Computed properties of Ga7N5P2 (I-4m2)

This crystal was built from B7N5P2 (I-4m2; itself made from BN by substitution) by replacing B by Ga.

We optimised the atoms and lattice with plane-wave r2SCAN in VASP, keeping the symmetry. For comparison we relaxed it with PBEsol (VASP) and the machine-learned potential PET-MAD-S 1.6.

Computing times, on virtual CPUs of a shared Intel Xeon server
Method | k-points | One run
r2SCAN (VASP) | 10×10×10 | 5.8 min on 12 CPUs
PBEsol (VASP) | 10×10×10 | 3.9 min on 8 CPUs
PET-MAD-S 1.6 | n/a | under 1 s on 1 CPU
One run is the wall time to compute the 14-atom cell from scratch, at fixed geometry with those k-points, plus any analysis of its bands, orbitals and charges, which differs between methods.

The formation energy's elemental references include orthorhombic P. The density of states is a broadened average over interpolated bands, and can be 20% or more from the value at the Fermi level itself.

The crystal is tetragonal, I-4m2 (No. 119), with a = 3.396 Å, c = 33.041 Å. Its sites are Ga 4e (0, 0, 0.3731), 4e (0, 0, 0.0629), 2b (0, 0, 1/2), 4e (0, 0, 0.2174); N 4f (0, 1/2, 0.0944), 4f (1/2, 0, 0.0315), 2c (0, 1/2, 1/4); P 4f (1/2, 0, 0.1722).

At 0 K, PET-MAD-S 1.6 finds no imaginary vibration in a supercell of 56 atoms.

Formation energy (eV/atom): r2SCAN gives −0.438, PBEsol gives −0.380, PET-MAD-S 1.6 gives −0.448
Volume per atom (Å³): r2SCAN gives 13.61, PBEsol gives 13.52, PET-MAD-S 1.6 gives 13.55
Bulk modulus (GPa): PET-MAD-S 1.6 gives 144
Density of states within 0.4 eV of E_F (states/eV per atom): r2SCAN gives 0.06, PBEsol gives 0.08

It has no band gap in r2SCAN, and the states at the Fermi level are mainly P p and Ga p.